Relaxed structures: PdPb2

Films of PdPb2 with (101) faces were cut to different thicknesses. Each has the bulk's composition, and bare surfaces. The in-plane lattice was held at the bulk's, and all atoms relaxed.

PdPb2 (I4/mcm), relaxed in PBEsol (VASP):
{"group": "I4/mcm", "cell": {"a": 6.884, "c": 5.805}, "sites": [["Pb", "8h", 0.1628, 0.3372, 0], ["Pd", "4a", 0, 0, 0.25]]}

The (101) surface of PdPb2 (I4/mcm), 4.4 Å film, relaxed in PBEsol (VASP):
6
Lattice="5.6676 0.0032 0 -1.4898 5.4683 0 0 0 15.9959" pbc="T T F"
Pb 2.048 4.481 6.479
Pb 4.905 2.012 7.194
Pd -0.859 5.028 7.164
Pb 2.257 1.18 8.802
Pd 0.864 3.63 8.832
Pb 3.625 4.179 9.517

The (101) surface of PdPb2 (I4/mcm), 6.7 Å film, relaxed in PBEsol (VASP):
9
Lattice="5.6676 0.0032 0 -1.4898 5.4683 0 0 0 18.2164" pbc="T T F"
Pb 2.052 4.206 6.63
Pb 5.04 2.042 7.044
Pd -0.942 4.907 7.215
Pb 2.293 1.221 8.535
Pd 0.66 3.644 9.108
Pb 3.561 4.584 9.682
Pd 2.301 2.431 11.002
Pb 5.12 1.981 11.172
Pb 0.836 5.134 11.586

The (101) surface of PdPb2 (I4/mcm), 8.9 Å film, relaxed in PBEsol (VASP):
12
Lattice="5.6676 0.0032 0 -1.4898 5.4683 0 0 0 20.4368" pbc="T T F"
Pb 1.937 4.609 6.6
Pb -0.54 2.252 7.004
Pd -0.915 5.091 7.2
Pb 2.303 1.378 8.641
Pd 0.738 3.807 9.151
Pb 3.527 4.512 9.586
Pb 5.13 1.87 10.851
Pd 2.251 2.572 11.285
Pb 0.687 5.001 11.796
Pd 3.905 1.288 13.236
Pb 3.53 4.127 13.433
Pb 1.052 1.77 13.837

The (101) surface of PdPb2 (I4/mcm), 11.1 Å film, relaxed in PBEsol (VASP):
15
Lattice="5.6676 0.0032 0 -1.4898 5.4683 0 0 0 22.6572" pbc="T T F"
Pb 1.953 4.349 6.588
Pb 5.055 2.098 7.035
Pd -0.886 4.969 7.165
Pb 2.277 1.291 8.622
Pd 0.682 3.691 9.187
Pb 3.486 4.458 9.523
Pb 5.051 1.806 10.916
Pd 2.184 2.545 11.329
Pb 0.715 5.117 11.741
Pb 3.686 4.305 13.135
Pd 3.685 1.398 13.47
Pb 0.949 2.305 14.035
Pd 5.331 0.222 15.492
Pb 0.996 5.197 15.622
Pb 3.985 2.798 16.069
